Relaxed structures: MoN

Shear strain was applied to MoN between [11-20] and [0001]. The strain is the decrease of the right angle between them, in hundredths of a radian. Only the atoms relaxed in the strained cells.

MoN (P63/mmc), +2.25% shear strain between [11-20] and [0001], relaxed in PBEsol (VASP):
{"group": "C2/c", "cell": {"a": 2.831, "b": 4.903, "c": 5.647, "beta": 91.29}, "sites": [["Mo", "4a", 0, 0, 0], ["N", "4e", 0, 0.3332, 0.25]]}

MoN (P63/mmc), +4.5% shear strain between [11-20] and [0001], relaxed in PBEsol (VASP):
{"group": "C2/c", "cell": {"a": 2.832, "b": 4.903, "c": 5.648, "beta": 92.58}, "sites": [["Mo", "4a", 0, 0, 0], ["N", "4e", 0, 0.3326, 0.25]]}

MoN (P63/mmc), +6.75% shear strain between [11-20] and [0001], relaxed in PBEsol (VASP):
{"group": "C2/c", "cell": {"a": 2.833, "b": 4.903, "c": 5.649, "beta": 93.87}, "sites": [["Mo", "4a", 0, 0, 0], ["N", "4e", 0, 0.3317, 0.25]]}
